TiNi3 (Pmmn)

This crystal was built from NbNi3 (Pmmn) by replacing Nb by Ti.

Our DFT code relaxed the cell in r2SCAN, with our DFT code's soft PAW datasets, plane waves to 500 eV, Gaussian smearing of 0.1 eV. A copy was also relaxed with the hybrid HSE06 (our DFT code), PBEsol (our DFT code) and the machine-learned potential SevenNet-l3i5.

Computing times, on virtual CPUs of a shared AMD EPYC server
Method | k-points | One run
r2SCAN (our DFT code) | 10×8×9 | 88 s on 1 CPU
PBEsol (our DFT code) | 10×8×9 | 62 s on 1 CPU
r2SCAN+rVV10 (our DFT code) | 10×8×9 | 50 s on 1 CPU
r2SCAN-L (VASP) | 10×8×9 | not given
HSE06 (our DFT code) | 8×7×7 | 64 s on 6 CPUs
SevenNet-l3i5 | n/a | under 1 s on 1 CPU
One run is the wall time to compute the 8-atom cell from scratch, at fixed geometry with those k-points, plus any analysis of its bands, orbitals and charges, which differs between methods.

The properties listed below are for a state with no moment on Ni. HSE06 tends to make a metal's bands too wide and its moments too large, so a GGA is often nearer to measurement. The density of states is a broadened average over interpolated bands, and can be 20% or more from the value at the Fermi level itself.

Property | r2SCAN | HSE06 | PBEsol | SevenNet-l3i5
Formation energy (eV/atom) | −0.410 | −0.358 | −0.457 | −0.498
Volume per atom (Å³) | 11.46 | 11.41 | 11.34 | 11.69
Bulk modulus (GPa) | 210 | 208 | 213 | 214
Density of states at E_F (states/eV per atom) | 0.47 | 0.30 | 0.49 | n/a
Shear modulus (GPa) | 85 | 82 | 88 | 57
Debye temperature from elasticity (K) | 479 | 469 | 486 | 395
Highest phonon at Γ (cm⁻¹) | n/a | 282 | 292 | 261

It has no band gap in r2SCAN, and the states at the Fermi level are mainly Ni d and Ti d. It has none in HSE06 either.

At 0 K, PBEsol finds no imaginary vibration at the zone centre.

Orthorhombic, Pmmn (No. 59, origin choice 1), with a = 4.067 Å, b = 5.052 Å, c = 4.463 Å
Ni 2b (1/2, 0, 0.187), 4e (0, 0.247, 0.337)
Ti 2a (0, 0, 0.844)